Computed properties of Mg3Cd2BeSe6 (P3m1)

This crystal was modelled from Mg3Cd2ZnSe6 (P3m1; itself made from CdSe by substitution) by replacing Zn by Be.

We optimised the atoms and lattice with plane-wave HSE06 in VASP, keeping the symmetry. For comparison we relaxed it with r2SCAN (VASP) and the machine-learned potential PET-OMat-S.

Computing times, on virtual CPUs of a shared Intel Xeon server
Method | k-points | One run
HSE06 (VASP) | 4×4×1 | not given
r2SCAN (VASP) | 7×7×1 | not given
GLLB-SC (GPAW) | 7×7×1 | 59 s on 2 CPUs
PBEsol0 (VASP) | 4×4×1 | not given
PET-OMat-S | n/a | under 1 s on 1 CPU
One run is the wall time to compute the 12-atom cell from scratch, at fixed geometry with those k-points, plus any analysis of its bands, orbitals and charges, which differs between methods. Semilocal runs correct the energies, forces and stresses of HSE06 (VASP) for a coarse k-mesh, and a single run's time leaves them out.

The HSE06 k-mesh is coarse, which can put its gap about 0.05 eV off.

The crystal is trigonal (P3m1). Its primitive cell in fractional coordinates:
a, b, c = 4.162, 4.162, 20.535 Å; α, β, γ = 90°, 90°, 120°
Mg 0.6667 0.3333 0.182
Mg 0.6667 0.3333 0.4875
Mg 0.3333 0.6667 0.6556
Be 0.3333 0.6667 0.3387
Se 0.6667 0.3333 0.3078
Se 0.3333 0.6667 0.1394
Se 0.6667 0.3333 0.6125
Se 0.3333 0.6667 0.4461
Se 0.6667 0.3333 0.9599
Se 0.3333 0.6667 0.7805
Cd 0.6667 0.3333 0.8313
Cd 0.3333 0.6667 0.0106

At 0 K, PET-OMat-S finds no imaginary vibration in a supercell of 48 atoms.

Band gap (eV): HSE06 gives 2.30, r2SCAN gives 1.84
Formation energy (eV/atom): HSE06 gives −1.051, r2SCAN gives −1.079, PET-OMat-S gives −0.905
Volume per atom (Å³): HSE06 gives 25.67, r2SCAN gives 25.63, PET-OMat-S gives 26.35
Bulk modulus (GPa): PET-OMat-S gives 47
Harmonic-mean electron mass (m_e): r2SCAN gives 0.199
Harmonic-mean hole mass (m_e): r2SCAN gives 0.48

In HSE06 the gap is direct; the valence edge is mainly Se p; the conduction edge is mainly Se s and Cd s. LDA in the program GPAW disagrees on the band gap, giving 1.24 eV. PBEsol in the program Quantum ESPRESSO disagrees on the band gap, giving 1.25 eV.